Relaxed structures: Cu2ZnSiSe4

One point defect at a time was put into Cu2ZnSiSe4: Si vacancy; Zn-on-Si antisite; Cu vacancy. The perfect cell has 32 atoms. Its lattice was held, and the atoms relaxed.

A neutral Si vacancy in Cu2ZnSiSe4 (I-42m), 32-atom cell, relaxed in r2SCAN (VASP):
{"group": "I-4m2", "cell": {"a": 7.81, "c": 22.174}, "sites": [["Cu", "16j", 0.2385, 0.2544, 0.1212], ["Se", "8i", 0, 0.227, 0.0584], ["Se", "8i", 0, 0.2396, 0.5616], ["Se", "8i", 0, 0.2614, 0.3123], ["Se", "8i", 0, 0.2654, 0.8144], ["Si", "2b", 0, 0, 0.5], ["Si", "2c", 0, 0.5, 0.25], ["Si", "2d", 0, 0.5, 0.75], ["Zn", "4e", 0, 0, 0.2473], ["Zn", "4f", 0, 0.5, 0.0111]]}

A neutral Si vacancy in Cu2ZnSiSe4 (I-42m), 32-atom cell, relaxed in PBEsol (VASP):
{"group": "I-4m2", "cell": {"a": 7.783, "c": 21.984}, "sites": [["Cu", "16j", 0.2378, 0.2533, 0.121], ["Se", "8i", 0, 0.2226, 0.0571], ["Se", "8i", 0, 0.2417, 0.5624], ["Se", "8i", 0, 0.2607, 0.3139], ["Se", "8i", 0, 0.2628, 0.8154], ["Si", "2b", 0, 0, 0.5], ["Si", "2c", 0, 0.5, 0.25], ["Si", "2d", 0, 0.5, 0.75], ["Zn", "4e", 0, 0, 0.2481], ["Zn", "4f", 0, 0.5, 0.0111]]}

A neutral Zn-on-Si antisite in Cu2ZnSiSe4 (I-42m), 32-atom cell, spin-polarized, relaxed in r2SCAN (VASP):
{"group": "I-4m2", "cell": {"a": 7.81, "c": 22.174}, "sites": [["Cu", "16j", 0.2438, 0.2493, 0.3753], ["Se", "8i", 0, 0.2392, 0.5616], ["Se", "8i", 0, 0.245, 0.0662], ["Se", "8i", 0, 0.2573, 0.3096], ["Se", "8i", 0, 0.2678, 0.8148], ["Si", "2b", 0, 0, 0.5], ["Si", "2c", 0, 0.5, 0.25], ["Si", "2d", 0, 0.5, 0.75], ["Zn", "2a", 0, 0, 0], ["Zn", "4e", 0, 0, 0.2444], ["Zn", "4f", 0, 0.5, 0.0065]]}

A neutral Zn-on-Si antisite in Cu2ZnSiSe4 (I-42m), 32-atom cell, spin-polarized, relaxed in PBEsol (VASP):
{"group": "I-4m2", "cell": {"a": 7.783, "c": 21.984}, "sites": [["Cu", "16j", 0.244, 0.2495, 0.375], ["Se", "8i", 0, 0.2407, 0.5624], ["Se", "8i", 0, 0.2452, 0.0664], ["Se", "8i", 0, 0.2556, 0.3105], ["Se", "8i", 0, 0.2662, 0.8158], ["Si", "2b", 0, 0, 0.5], ["Si", "2c", 0, 0.5, 0.25], ["Si", "2d", 0, 0.5, 0.75], ["Zn", "2a", 0, 0, 0], ["Zn", "4e", 0, 0, 0.2445], ["Zn", "4f", 0, 0.5, 0.0058]]}

A neutral Cu vacancy in Cu2ZnSiSe4 (I-42m), 32-atom cell, relaxed in r2SCAN (VASP):
{"group": "I-4", "cell": {"a": 7.81, "c": 22.174}, "sites": [["Cu", "2b", 0, 0, 0.5], ["Cu", "2c", 0, 0.5, 0.25], ["Cu", "2d", 0, 0.5, 0.75], ["Cu", "4e", 0, 0, 0.2496], ["Cu", "4f", 0, 0.5, 0.004], ["Se", "8g", 0.01, 0.7505, 0.3128], ["Se", "8g", 0.0116, 0.2519, 0.5624], ["Se", "8g", 0.0151, 0.7494, 0.8129], ["Se", "8g", 0.0194, 0.2378, 0.0601], ["Si", "8g", 0.2465, 0.2532, 0.1239], ["Zn", "8g", 0.2403, 0.7519, 0.1226]]}

A neutral Cu vacancy in Cu2ZnSiSe4 (I-42m), 32-atom cell, relaxed in PBEsol (VASP):
{"group": "I-4", "cell": {"a": 7.783, "c": 21.984}, "sites": [["Cu", "2b", 0, 0, 0.5], ["Cu", "2c", 0, 0.5, 0.25], ["Cu", "2d", 0, 0.5, 0.75], ["Cu", "4e", 0, 0, 0.2496], ["Cu", "4f", 0, 0.5, 0.0049], ["Se", "8g", 0.008, 0.7503, 0.3122], ["Se", "8g", 0.0097, 0.2526, 0.5613], ["Se", "8g", 0.0134, 0.7495, 0.8122], ["Se", "8g", 0.0187, 0.2348, 0.0583], ["Si", "8g", 0.2466, 0.2533, 0.1236], ["Zn", "8g", 0.2395, 0.752, 0.1222]]}
